Crystal record: Ca2NiCuSn4 (Amm2)

The starting structure is a calculated one from the Open Quantum Materials Database.

We optimised the atoms and lattice with plane-wave r2SCAN in our DFT code, keeping the symmetry. For comparison we relaxed it with PBEsol (our DFT code) and the machine-learned potential PET-OMat-S.

Computing times, on virtual CPUs of a shared AMD EPYC server
Method | k-points | One run
r2SCAN (our DFT code) | 8×8×8 | 2.1 min on 4 CPUs
r2SCAN (VASP) | 8×8×8 | not given
PBEsol (our DFT code) | 8×8×8 | 73 s on 2 CPUs
r2SCAN+rVV10 (our DFT code) | 8×8×8 | 1.8 min on 1 CPU
HSE06 (our DFT code) | 8×8×8 | 69 s on 16 CPUs
PET-OMat-S | n/a | under 1 s on 1 CPU
One run is the wall time to compute the 8-atom cell from scratch, at fixed geometry with those k-points, plus any analysis of its bands, orbitals and charges, which differs between methods.

The properties listed below are for a state with no moment on Ni. The density of states is a broadened average over interpolated bands, and can be 20% or more from the value at the Fermi level itself.

data_Ca2NiCuSn4
_symmetry_space_group_name_H-M 'Amm2'
_symmetry_Int_Tables_number 38
_cell_length_a 4.43
_cell_length_b 4.422
_cell_length_c 19.109
_cell_angle_alpha 90
_cell_angle_beta 90
_cell_angle_gamma 90
loop_
_atom_site_label
_atom_site_fract_x
_atom_site_fract_y
_atom_site_fract_z
Ca1 0 0 0.9999
Ca2 0.5 0 0.7781
Ni1 0 0 0.2094
Cu1 0.5 0 0.5601
Sn1 0 0 0.6387
Sn2 0 0 0.339
Sn3 0.5 0 0.4288
Sn4 0.5 0 0.1409

Property | r2SCAN | PBEsol | PET-OMat-S
Formation energy (eV/atom) | −0.437 | −0.456 | −0.408
Volume per atom (Å³) | 23.39 | 22.88 | 23.96
Bulk modulus (GPa) | n/a | 63 | n/a
Density of states at E_F (states/eV per atom) | 0.35 | 0.38 | n/a
Highest phonon at Γ (cm⁻¹) | n/a | 243 | 232

It has no band gap in r2SCAN. It has none in HSE06 either.

At 0 K, PET-OMat-S finds a vibration that is very soft or unstable.